Relaxed structures: BaCu2Al

In BaCu2Al, every Cu atom was replaced by Zn or Ag. Each began in the structure of BaCu2Al, and the atoms and the lattice relaxed within its symmetry.

BaCu2Al (R-3m), relaxed in AM05 (VASP):
{"group": "R-3m", "cell": {"a": 4.293, "c": 16.856}, "sites": [["Al", "3b", 0, 0, 0.5], ["Ba", "3a", 0, 0, 0], ["Cu", "6c", 0, 0, 0.1849]]}

BaCu2Al (R-3m), relaxed in MS2 (VASP):
{"group": "R-3m", "cell": {"a": 4.285, "c": 16.987}, "sites": [["Al", "3b", 0, 0, 0.5], ["Ba", "3a", 0, 0, 0], ["Cu", "6c", 0, 0, 0.1852]]}

BaCu2Al (R-3m), relaxed in LDA (SIESTA):
{"group": "R-3m", "cell": {"a": 4.238, "c": 16.53}, "sites": [["Al", "3b", 0, 0, 0.5], ["Ba", "3a", 0, 0, 0], ["Cu", "6c", 0, 0, 0.1868]]}

BaZn2Al (R-3m), relaxed in AM05 (VASP):
{"group": "R-3m", "cell": {"a": 4.401, "c": 17.472}, "sites": [["Al", "3b", 0, 0, 0.5], ["Ba", "3a", 0, 0, 0], ["Zn", "6c", 0, 0, 0.1974]]}

BaZn2Al (R-3m), relaxed in vdW-DF3-opt2 (Quantum ESPRESSO):
{"group": "R-3m", "cell": {"a": 4.414, "c": 17.441}, "sites": [["Al", "3b", 0, 0, 0.5], ["Ba", "3a", 0, 0, 0], ["Zn", "6c", 0, 0, 0.2005]]}

BaZn2Al (R-3m), relaxed in MS2 (VASP):
{"group": "R-3m", "cell": {"a": 4.406, "c": 17.657}, "sites": [["Al", "3b", 0, 0, 0.5], ["Ba", "3a", 0, 0, 0], ["Zn", "6c", 0, 0, 0.1967]]}

BaZn2Al (R-3m), relaxed in HSE06 (our DFT code):
{"group": "R-3m", "cell": {"a": 4.492, "c": 17.718}, "sites": [["Al", "3b", 0, 0, 0.5], ["Ba", "3a", 0, 0, 0], ["Zn", "6c", 0, 0, 0.1963]]}

BaZn2Al (R-3m), relaxed in LDA (SIESTA):
{"group": "R-3m", "cell": {"a": 4.32, "c": 17.051}, "sites": [["Al", "3b", 0, 0, 0.5], ["Ba", "3a", 0, 0, 0], ["Zn", "6c", 0, 0, 0.1972]]}

BaAg2Al (R-3m), relaxed in PBEsol (our DFT code):
{"group": "R-3m", "cell": {"a": 4.579, "c": 17.116}, "sites": [["Ag", "6c", 0, 0, 0.1944], ["Al", "3b", 0, 0, 0.5], ["Ba", "3a", 0, 0, 0]]}

BaAg2Al (R-3m), relaxed in AM05 (VASP):
{"group": "R-3m", "cell": {"a": 4.587, "c": 17.172}, "sites": [["Ag", "6c", 0, 0, 0.1938], ["Al", "3b", 0, 0, 0.5], ["Ba", "3a", 0, 0, 0]]}

BaAg2Al (R-3m), relaxed in vdW-DF3-opt2 (Quantum ESPRESSO):
{"group": "R-3m", "cell": {"a": 4.608, "c": 17.195}, "sites": [["Ag", "6c", 0, 0, 0.1968], ["Al", "3b", 0, 0, 0.5], ["Ba", "3a", 0, 0, 0]]}

BaAg2Al (R-3m), relaxed in MS2 (VASP):
{"group": "R-3m", "cell": {"a": 4.601, "c": 17.346}, "sites": [["Ag", "6c", 0, 0, 0.1932], ["Al", "3b", 0, 0, 0.5], ["Ba", "3a", 0, 0, 0]]}

BaAg2Al (R-3m), relaxed in HSE06 (our DFT code):
{"group": "R-3m", "cell": {"a": 4.67, "c": 17.435}, "sites": [["Ag", "6c", 0, 0, 0.1929], ["Al", "3b", 0, 0, 0.5], ["Ba", "3a", 0, 0, 0]]}

BaAg2Al (R-3m), relaxed in LDA (SIESTA):
{"group": "R-3m", "cell": {"a": 4.539, "c": 16.836}, "sites": [["Ag", "6c", 0, 0, 0.1963], ["Al", "3b", 0, 0, 0.5], ["Ba", "3a", 0, 0, 0]]}

BaAg2Al (R-3m), held on the lattice of BaCu2Al, relaxed in r2SCAN (our DFT code):
{"group": "R-3m", "cell": {"a": 4.307, "c": 17.147}, "sites": [["Ag", "6c", 0, 0, 0.203], ["Al", "3b", 0, 0, 0.5], ["Ba", "3a", 0, 0, 0]]}

BaAg2Al (R-3m), held on the lattice of BaCu2Al, relaxed in PBEsol (our DFT code):
{"group": "R-3m", "cell": {"a": 4.28, "c": 16.814}, "sites": [["Ag", "6c", 0, 0, 0.2039], ["Al", "3b", 0, 0, 0.5], ["Ba", "3a", 0, 0, 0]]}

BaAg2Al (R-3m), held on the lattice of BaCu2Al, relaxed in AM05 (VASP):
{"group": "R-3m", "cell": {"a": 4.293, "c": 16.857}, "sites": [["Ag", "6c", 0, 0, 0.203], ["Al", "3b", 0, 0, 0.5], ["Ba", "3a", 0, 0, 0]]}

BaAg2Al (R-3m), held on the lattice of BaCu2Al, relaxed in vdW-DF3-opt2 (Quantum ESPRESSO):
{"group": "R-3m", "cell": {"a": 4.291, "c": 16.864}, "sites": [["Ag", "6c", 0, 0, 0.2058], ["Al", "3b", 0, 0, 0.5], ["Ba", "3a", 0, 0, 0]]}

BaAg2Al (R-3m), held on the lattice of BaCu2Al, relaxed in MS2 (VASP):
{"group": "R-3m", "cell": {"a": 4.284, "c": 16.981}, "sites": [["Ag", "6c", 0, 0, 0.2031], ["Al", "3b", 0, 0, 0.5], ["Ba", "3a", 0, 0, 0]]}

BaAg2Al (R-3m), held on the lattice of BaCu2Al, relaxed in HSE06 (our DFT code):
{"group": "R-3m", "cell": {"a": 4.369, "c": 17.104}, "sites": [["Ag", "6c", 0, 0, 0.2013], ["Al", "3b", 0, 0, 0.5], ["Ba", "3a", 0, 0, 0]]}

BaAg2Al (R-3m), held on the lattice of BaCu2Al, relaxed in LDA (SIESTA):
{"group": "R-3m", "cell": {"a": 4.238, "c": 16.532}, "sites": [["Ag", "6c", 0, 0, 0.2054], ["Al", "3b", 0, 0, 0.5], ["Ba", "3a", 0, 0, 0]]}
